Relaxed structures: MoN

The crystal structure of MoN was changed from P63mc to WC type, C2/m or zinc blende. The composition was held, and the atoms and the lattice relaxed within each structure's symmetry.

MoN (P63mc), relaxed in PBE+D3(BJ) (GPAW):
{"group": "P6_3mc", "cell": {"a": 5.691, "c": 5.624}, "sites": [["Mo", "2a", 0, 0, 0.4859], ["Mo", "6c", 0.0215, 0.5107, 0.9923], ["N", "2b", "1/3", "2/3", 0.7215], ["N", "6c", 0.1665, 0.333, 0.2476]]}

MoN (F-43m), unstable to distortion according to a learned potential, relaxed in PBE+D3(BJ) (GPAW):
{"group": "F-43m", "cell": {"a": 4.611}, "sites": [["Mo", "4a", 0, 0, 0], ["N", "4d", 0.25, 0.25, 0.75]]}
